Relaxed structures: PtNiSi2

Films of PtNiSi2 with (100) faces were cut to different thicknesses. Each has the bulk's composition, and bare surfaces. Indices refer to the conventional cell of the ordered crystal (Pmn21). The in-plane lattice was held at the bulk's, and all atoms relaxed.

PtNiSi2 (Pmn21), relaxed in LDA (VASP):
{"group": "Pmn2_1", "cell": {"a": 3.486, "b": 5.318, "c": 5.724}, "sites": [["Ni", "2a", 0, 0.7534, 0.8072], ["Pt", "2a", 0, 0.2584, 0.685], ["Si", "2a", 0, 0.4214, 0.0898], ["Si", "2a", 0, 0.928, 0.418]]}

The (100) surface of PtNiSi2 (Pmn21), 3.5 Å film, relaxed in LDA (VASP):
8
Lattice="5.3181 0 0 0 5.7238 0 0 0 14.7432" pbc="T T F"
Si 2.659 2.863 6.075
Si 0.001 5.722 6.075
Ni 1.33 1.431 7.371
Pt 3.989 1.431 7.37
Pt 1.33 4.293 7.373
Ni 3.989 4.293 7.372
Si 2.66 0.001 8.668
Si -0.001 2.861 8.668

The (100) surface of PtNiSi2 (Pmn21), 7.0 Å film, relaxed in LDA (VASP):
16
Lattice="5.3181 0 0 0 5.7238 0 0 0 18.2295" pbc="T T F"
Si 4.849 0.316 6.484
Si 2.209 2.421 6.565
Pt 1.41 4.662 6.596
Ni 4.001 3.985 6.774
Pt 3.967 1.769 8.169
Si 0.372 3.357 8.238
Ni 1.304 1.137 8.278
Si 2.996 5.247 8.289
Si 2.322 2.386 9.94
Si 4.946 0.495 9.992
Ni 4.014 3.999 9.952
Pt 1.351 4.631 10.06
Ni 1.317 1.123 11.455
Pt 3.908 1.8 11.634
Si 0.47 3.178 11.745
Si 3.11 5.283 11.664
